Relaxed structures: KAgO2

In KAgO2, every K atom was replaced by Na or Cs. Each began in the structure of KAgO2, and the atoms and the lattice relaxed within its symmetry.

NaAgO2 (Pmmm), unstable to distortion according to a learned potential, relaxed in PBEsol (VASP):
{"group": "Pmmm", "cell": {"a": 2.887, "b": 3.253, "c": 5.532}, "sites": [["Ag", "1g", 0, 0.5, 0.5], ["Na", "1a", 0, 0, 0], ["O", "2t", 0.5, 0.5, 0.2506]]}

NaAgO2 (Pmmm), unstable to distortion according to a learned potential, relaxed in r2SCAN (VASP):
{"group": "Pmmm", "cell": {"a": 2.889, "b": 3.22, "c": 5.554}, "sites": [["Ag", "1g", 0, 0.5, 0.5], ["Na", "1a", 0, 0, 0], ["O", "2t", 0.5, 0.5, 0.2496]]}

CsAgO2 (Pmmm), unstable to distortion according to a learned potential, relaxed in PBEsol (VASP):
{"group": "Pmmm", "cell": {"a": 3.15, "b": 4.021, "c": 6.035}, "sites": [["Ag", "1g", 0, 0.5, 0.5], ["Cs", "1a", 0, 0, 0], ["O", "2t", 0.5, 0.5, 0.2886]]}

CsAgO2 (Pmmm), unstable to distortion according to a learned potential, relaxed in r2SCAN (VASP):
{"group": "Pmmm", "cell": {"a": 3.174, "b": 4.042, "c": 6.135}, "sites": [["Ag", "1g", 0, 0.5, 0.5], ["Cs", "1a", 0, 0, 0], ["O", "2t", 0.5, 0.5, 0.2909]]}
